Relaxed structures: AuCuSn2

Films of AuCuSn2 with (11-20) faces were cut to different thicknesses. Each has the bulk's composition, and bare surfaces. The in-plane lattice was held at the bulk's, and all atoms relaxed.

The (11-20) surface of AuCuSn2 (P-3m1), 4.2 Å film, relaxed in PBEsol (GPAW):
8
Lattice="5.2509 0 0 0 7.3192 0 0 0 15.1132" pbc="T T F"
Sn 4.106 1.362 6.387
Sn 1.145 5.957 6.387
Cu 0 3.66 6.801
Au 2.625 3.66 6.844
Cu 0 0 8.312
Au 2.625 0 8.269
Sn 1.145 2.297 8.726
Sn 4.106 5.022 8.726

The (11-20) surface of AuCuSn2 (P-3m1), 8.5 Å film, relaxed in PBEsol (GPAW):
16
Lattice="5.2509 0 0 0 7.3192 0 0 0 19.3395" pbc="T T F"
Sn 4.075 1.214 6.479
Sn 1.176 6.105 6.479
Cu 0 3.66 6.617
Au 2.625 3.66 6.608
Cu 0 0 8.642
Au 2.625 0 8.574
Sn 1.203 2.395 8.618
Sn 4.048 4.925 8.618
Sn 4.048 1.265 10.722
Cu 0 3.66 10.698
Sn 1.203 6.054 10.722
Au 2.625 3.66 10.765
Cu 0 0 12.723
Au 2.625 0 12.731
Sn 1.176 2.445 12.861
Sn 4.075 4.874 12.861
